LiCuP2 (C2/m)

LiCuP2 was built from LiAuP2 (C2/m) by replacing Au by Cu.

VASP relaxed the cell in HSE06, with PBE PAW potentials (Li_sv, P, Cu), a 520 eV cutoff, Gaussian smearing of 0.02 eV, 25% exact exchange screened at 0.2 1/Å, and energies, forces and stresses corrected to twice the k-points along each axis by r2SCAN's change. A copy was also relaxed with r2SCAN (VASP), the machine-learned potential PET-MAD-S 1.6 and r2SCAN-L (VASP).

Computing times, on virtual CPUs of a shared Intel Xeon server
Method | k-points | One run
HSE06 (VASP) | 5×5×3 | 7 min on 2 CPUs
r2SCAN (VASP) | 9×9×6 | 8.2 min on 1 CPU
r2SCAN-L (VASP) | 9×9×6 | 4.2 min on 2 CPUs
sX-LDA (VASP) | 5×5×3 | 2.8 min on 6 CPUs
PET-MAD-S 1.6 | n/a | under 1 s on 1 CPU
One run is the wall time to compute the 4-atom cell from scratch, at fixed geometry with those k-points, plus any analysis of its bands, orbitals and charges, which differs between methods. Semilocal runs correct the energies, forces and stresses of HSE06 (VASP) for a coarse k-mesh, and a single run's time leaves them out.

The formation energy's elemental references include orthorhombic P. r2SCAN-L is an orbital-free form of r2SCAN, which takes the density's Laplacian in place of the kinetic energy density. r2SCAN-L typically makes a semiconductor's gap 0.8 eV too narrow. The HSE06 k-mesh is coarse, which can put its gap about 0.05 eV off.

data_LiCuP2
_symmetry_space_group_name_H-M 'C2/m'
_symmetry_Int_Tables_number 12
_cell_length_a 8.914
_cell_length_b 3.235
_cell_length_c 5.585
_cell_angle_alpha 90
_cell_angle_beta 116.35
_cell_angle_gamma 90
loop_
_atom_site_label
_atom_site_fract_x
_atom_site_fract_y
_atom_site_fract_z
Li1 0 0 0
P1 0.7533 0 0.1375
Cu1 0 0 0.5

At 0 K, PBEsol in the program VASP finds no imaginary vibration at the zone centre, though PET-MAD-S 1.6 finds it unstable, with imaginary vibration in a supercell of 32 atoms (down to 40i cm⁻¹).

Property | HSE06 | r2SCAN | PET-MAD-S 1.6 | r2SCAN-L
Band gap (eV) | 0.69 | 0.22 | n/a | 0.20
Formation energy (eV/atom) | −0.263 | −0.239 | −0.231 | −0.230
Volume per atom (Å³) | 18.04 | 17.79 | 17.85 | 17.69
Bulk modulus (GPa) | n/a | n/a | 40 | n/a
Shear modulus (GPa) | n/a | n/a | 22 | n/a
Debye temperature from elasticity (K) | n/a | n/a | 341 | n/a